Relaxed structures: Bi2O3

In Bi2O3, every O atom was replaced by S or Se. Each began in the structure of Bi2O3, and the atoms and the lattice relaxed within its symmetry.

Bi2S3 (Pccn), relaxed in r2SCAN (VASP):
{"group": "Pccn", "cell": {"a": 5.615, "b": 15.749, "c": 6.612}, "sites": [["Bi", "8e", 0.0558, 0.1239, 0.8398], ["S", "4c", 0.25, 0.25, 0.0482], ["S", "8e", 0.0339, 0.0667, 0.2282]]}

Bi2S3 (Pccn), relaxed in PBEsol (VASP):
{"group": "Pccn", "cell": {"a": 5.451, "b": 15.359, "c": 6.49}, "sites": [["Bi", "8e", 0.0487, 0.1211, 0.833], ["S", "4c", 0.25, 0.25, 0.0539], ["S", "8e", 0.011, 0.0672, 0.2388]]}

Bi2Se3 (Pccn), unstable to distortion according to a learned potential, relaxed in r2SCAN (VASP):
{"group": "Pccn", "cell": {"a": 5.797, "b": 16.475, "c": 6.892}, "sites": [["Bi", "8e", 0.0566, 0.1233, 0.8511], ["Se", "4c", 0.25, 0.25, 0.0629], ["Se", "8e", 0.0224, 0.0657, 0.2428]]}

Bi2Se3 (Pccn), unstable to distortion according to a learned potential, relaxed in PBEsol (VASP):
{"group": "Pccn", "cell": {"a": 5.626, "b": 16.064, "c": 6.768}, "sites": [["Bi", "8e", 0.0476, 0.1207, 0.8478], ["Se", "4c", 0.25, 0.25, 0.0717], ["Se", "8e", 0.0026, 0.0646, 0.2554]]}
